Relaxed structures: Mg2CdZnS4

Biaxial strain was applied to Mg2CdZnS4 in the (001) plane. Positive strain is tensile. The atoms and the rest of the lattice relaxed, so that the only stress is the imposed one.

Mg2CdZnS4 (I-42m), relaxed in LDA (CP2K):
{"group": "I-42m", "cell": {"a": 5.625, "c": 11.063}, "sites": [["Cd", "2b", 0, 0, 0.5], ["Mg", "4d", 0, 0.5, 0.25], ["S", "8i", 0.2341, 0.2341, 0.1232], ["Zn", "2a", 0, 0, 0]]}

Mg2CdZnS4 (I-42m), -2.4% biaxial strain in the (001) plane, relaxed in PBE (VASP):
{"group": "I-42m", "cell": {"a": 5.575, "c": 11.629}, "sites": [["Cd", "2b", 0, 0, 0.5], ["Mg", "4d", 0, 0.5, 0.25], ["S", "8i", 0.2348, 0.2348, 0.1255], ["Zn", "2a", 0, 0, 0]]}

Mg2CdZnS4 (I-42m), -2.4% biaxial strain in the (001) plane, relaxed in LDA (CP2K):
{"group": "I-42m", "cell": {"a": 5.49, "c": 11.431}, "sites": [["Cd", "2b", 0, 0, 0.5], ["Mg", "4d", 0, 0.5, 0.25], ["S", "8i", 0.2339, 0.2339, 0.1232], ["Zn", "2a", 0, 0, 0]]}

Mg2CdZnS4 (I-42m), -1.2% biaxial strain in the (001) plane, relaxed in PBE (VASP):
{"group": "I-42m", "cell": {"a": 5.644, "c": 11.453}, "sites": [["Cd", "2b", 0, 0, 0.5], ["Mg", "4d", 0, 0.5, 0.25], ["S", "8i", 0.2349, 0.2349, 0.1256], ["Zn", "2a", 0, 0, 0]]}

Mg2CdZnS4 (I-42m), -1.2% biaxial strain in the (001) plane, relaxed in LDA (CP2K):
{"group": "I-42m", "cell": {"a": 5.557, "c": 11.251}, "sites": [["Cd", "2b", 0, 0, 0.5], ["Mg", "4d", 0, 0.5, 0.25], ["S", "8i", 0.234, 0.234, 0.1232], ["Zn", "2a", 0, 0, 0]]}

Mg2CdZnS4 (I-42m), +1.2% biaxial strain in the (001) plane, relaxed in PBE (VASP):
{"group": "I-42m", "cell": {"a": 5.781, "c": 11.081}, "sites": [["Cd", "2b", 0, 0, 0.5], ["Mg", "4d", 0, 0.5, 0.25], ["S", "8i", 0.2351, 0.2351, 0.1259], ["Zn", "2a", 0, 0, 0]]}

Mg2CdZnS4 (I-42m), +1.2% biaxial strain in the (001) plane, relaxed in LDA (CP2K):
{"group": "I-42m", "cell": {"a": 5.692, "c": 10.87}, "sites": [["Cd", "2b", 0, 0, 0.5], ["Mg", "4d", 0, 0.5, 0.25], ["S", "8i", 0.2343, 0.2343, 0.1233], ["Zn", "2a", 0, 0, 0]]}

Mg2CdZnS4 (I-42m), +2.4% biaxial strain in the (001) plane, relaxed in PBE (VASP):
{"group": "I-42m", "cell": {"a": 5.849, "c": 10.886}, "sites": [["Cd", "2b", 0, 0, 0.5], ["Mg", "4d", 0, 0.5, 0.25], ["S", "8i", 0.2352, 0.2352, 0.126], ["Zn", "2a", 0, 0, 0]]}

Mg2CdZnS4 (I-42m), +2.4% biaxial strain in the (001) plane, relaxed in LDA (CP2K):
{"group": "I-42m", "cell": {"a": 5.76, "c": 10.668}, "sites": [["Cd", "2b", 0, 0, 0.5], ["Mg", "4d", 0, 0.5, 0.25], ["S", "8i", 0.2343, 0.2343, 0.1234], ["Zn", "2a", 0, 0, 0]]}

Mg2CdZnS4 (I-42m), +2.4% biaxial strain in the (001) plane, other dimensions held, relaxed in PBE (VASP):
{"group": "I-42m", "cell": {"a": 5.849, "c": 11.27}, "sites": [["Cd", "2b", 0, 0, 0.5], ["Mg", "4d", 0, 0.5, 0.25], ["S", "8i", 0.2353, 0.2353, 0.1256], ["Zn", "2a", 0, 0, 0]]}

Mg2CdZnS4 (I-42m), +2.4% biaxial strain in the (001) plane, other dimensions held, relaxed in LDA (CP2K):
{"group": "I-42m", "cell": {"a": 5.76, "c": 11.064}, "sites": [["Cd", "2b", 0, 0, 0.5], ["Mg", "4d", 0, 0.5, 0.25], ["S", "8i", 0.2343, 0.2343, 0.1228], ["Zn", "2a", 0, 0, 0]]}
